Relaxed structures: TiNbGe2Si2

Shear strain was applied to TiNbGe2Si2 between [100] and [010]. The strain is the decrease of the right angle between them, in hundredths of a radian. Indices refer to the conventional cell of the ordered crystal (C2). Only the atoms relaxed in the strained cells.

TiNbGe2Si2 (C2), +0.75% shear strain between [100] and [010], relaxed in PBE (GPAW):
6
Lattice="-2.4512 4.2516 -0.0001 -2.4832 -4.2701 -0.0001 2.4808 0.0093 4.384" pbc="T T T"
Ge -2.479 -2.882 0
Si -2.456 2.853 0
Si -1.24 -3.489 2.191
Ge -1.231 -0.793 2.193
Ti -1.218 2.135 2.196
Nb 0.015 0.013 4.38

TiNbGe2Si2 (C2), +1.5% shear strain between [100] and [010], relaxed in PBE (GPAW):
6
Lattice="-2.4352 4.2423 -0.0001 -2.4991 -4.2793 -0.0001 2.4808 0.0186 4.384" pbc="T T T"
Si -2.445 2.844 0.001
Si -1.253 -3.494 2.191
Ge -1.235 -0.797 2.193
Ti -1.208 2.131 2.2
Ge -0.011 -2.873 4.383
Nb 0.016 0.013 4.375

TiNbGe2Si2 (C2), +2.25% shear strain between [100] and [010], relaxed in PBE (GPAW):
6
Lattice="-2.4192 4.2331 -0.0001 -2.5151 -4.2886 -0.0001 2.4808 0.0279 4.384" pbc="T T T"
Si -2.434 2.834 0.001
Si -1.266 -3.498 2.19
Ge -1.239 -0.802 2.194
Ti -1.199 2.126 2.204
Ge -0.023 -2.873 4.383
Nb 0.017 0.014 4.371
